Crystal record: CaCo9Cd2 (P4/mbm)

The starting structure is that of CaCu9Cd2 (P4/mbm), with Cu replaced by Co.

Method
VASP relaxed the atoms and the lattice in PBE, with PBE PAW potentials (Ca_pv, Co, Cd), a 520 eV cutoff, Gaussian smearing of 0.1 eV and 3×3×6 k-points along the computed cell's own vectors. The spins are collinear and spin–orbit coupling is left out, so no moment has an orbital part. An atom's moment is the part within a sphere round it, so the atoms' moments needn't add up to the cell's. In a test, such moments on V to Ni lay typically 0.2 to 0.4 μB from measured ordered moments.

Computing times, on virtual CPUs of a shared Intel Xeon server
Method | k-points | Work | Runs | Total CPU time
PBE (VASP) | 3×3×6 | 1 cell of 24 atoms, relaxed | 2 | 50 min
A total includes any relaxation, mostly from another method's geometry, and further runs for band edges, spin states, other properties or references, whose cells and meshes can differ.

The PBE formation energy is against the pure elements, each relaxed by the same method, and has no fitted corrections. In a test on known compounds, such values lay typically 0.05 eV per atom from measured enthalpies, and over 0.18 in one case of ten.

Structure
The crystal is tetragonal (P4/mbm). Its 24-atom cell in fractional coordinates:
a, b, c = 8.211, 8.211, 4.947 Å; α, β, γ = 90°, 90°, 90°
Ca 0.5 0.5 0
Ca 0 0 0
Co 0.5706 0.7076 0.5
Co 0.4294 0.2924 0.5
Co 0.9294 0.2076 0.5
Co 0.0706 0.7924 0.5
Co 0.7076 0.4294 0.5
Co 0.2924 0.5706 0.5
Co 0.2076 0.0706 0.5
Co 0.7924 0.9294 0.5
Co 0 0.5 0.5
Co 0.5 0 0.5
Co 0.3238 0.8238 0.751
Co 0.6762 0.1762 0.751
Co 0.1762 0.3238 0.751
Co 0.8238 0.6762 0.751
Co 0.6762 0.1762 0.249
Co 0.3238 0.8238 0.249
Co 0.8238 0.6762 0.249
Co 0.1762 0.3238 0.249
Cd 0.123 0.623 0
Cd 0.877 0.377 0
Cd 0.377 0.123 0
Cd 0.623 0.877 0

Spin moments in μB, in the same order of atoms:
PBE: −0.16 −0.16 1.67 1.67 1.67 1.67 1.67 1.67 1.67 1.67 1.62 1.62 1.51 1.51 1.51 1.51 1.51 1.51 1.51 1.51 −0.04 −0.04 −0.04 −0.04

Results
Net spin moment of the 24-atom cell: PBE gives 27.40 μB
Formation energy: PBE gives 0.104 eV/atom
Volume: PBE gives 13.90 Å³ per atom

In PBE the state given has parallel spins, and no gap or one of under 0.1 eV. Its spins started with sizes of 2.5 μB on Co. The crystal was relaxed from a start with parallel spins. No other order was tried, so the true one is left open. The relaxation kept the symmetry of the atoms and their starting spins. Any distortions of under 0.02 Å were then averaged out.

As the formation energy is positive, the crystal is unstable against its elements in this method.